Relaxed structures: Hg2ZnSTe2

In Hg2ZnSTe2, every Zn atom was replaced by Mg or Cd. Each began in the structure of Hg2ZnSTe2, and the atoms and the lattice relaxed within its symmetry.

Hg2ZnSTe2 (Cm), relaxed in r2SCAN:
{"group": "Cm", "cell": {"a": 14.427, "b": 4.392, "c": 6.189, "beta": 114.79}, "sites": [["Hg", "2a", 0.1614, 0.5, 0.688], ["Hg", "2a", 0.3222, 0, 0.3085], ["S", "2a", 0.1581, 0, 0.9192], ["Te", "2a", 0.0023, 0.5, 0.2267], ["Te", "2a", 0.3405, 0.5, 0.6082], ["Zn", "2a", 0.0155, 0, 0.9993]]}

Hg2ZnSTe2 (Cm), relaxed in PBEsol:
{"group": "Cm", "cell": {"a": 14.318, "b": 4.35, "c": 6.136, "beta": 114.87}, "sites": [["Hg", "2a", 0.1614, 0.5, 0.6893], ["Hg", "2a", 0.3222, 0, 0.3081], ["S", "2a", 0.1586, 0, 0.9187], ["Te", "2a", 0.002, 0.5, 0.2269], ["Te", "2a", 0.3402, 0.5, 0.6081], ["Zn", "2a", 0.0156, 0, 0.9989]]}

Hg2CdSTe2 (Cm), relaxed in PBEsol:
{"group": "Cm", "cell": {"a": 14.767, "b": 4.455, "c": 6.248, "beta": 115.0}, "sites": [["Cd", "2a", 0.0151, 0, 0.9988], ["Hg", "2a", 0.1659, 0.5, 0.6927], ["Hg", "2a", 0.3193, 0, 0.3055], ["S", "2a", 0.1665, 0, 0.9121], ["Te", "2a", 0.0004, 0.5, 0.2525], ["Te", "2a", 0.3329, 0.5, 0.5885]]}

Hg2CdSTe2 (Cm), held on the lattice of Hg2ZnSTe2, relaxed in r2SCAN:
{"group": "Cm", "cell": {"a": 14.427, "b": 4.392, "c": 6.189, "beta": 114.79}, "sites": [["Cd", "2a", 0.0152, 0, 0.0004], ["Hg", "2a", 0.1655, 0.5, 0.6935], ["Hg", "2a", 0.3176, 0, 0.3049], ["S", "2a", 0.1669, 0, 0.909], ["Te", "2a", 0.0009, 0.5, 0.2531], ["Te", "2a", 0.334, 0.5, 0.5891]]}

Hg2CdSTe2 (Cm), held on the lattice of Hg2ZnSTe2, relaxed in PBEsol:
{"group": "Cm", "cell": {"a": 14.318, "b": 4.35, "c": 6.136, "beta": 114.87}, "sites": [["Cd", "2a", 0.0153, 0, 0.9997], ["Hg", "2a", 0.1653, 0.5, 0.6944], ["Hg", "2a", 0.3179, 0, 0.3048], ["S", "2a", 0.167, 0, 0.9089], ["Te", "2a", 0.0007, 0.5, 0.2526], ["Te", "2a", 0.3338, 0.5, 0.5896]]}
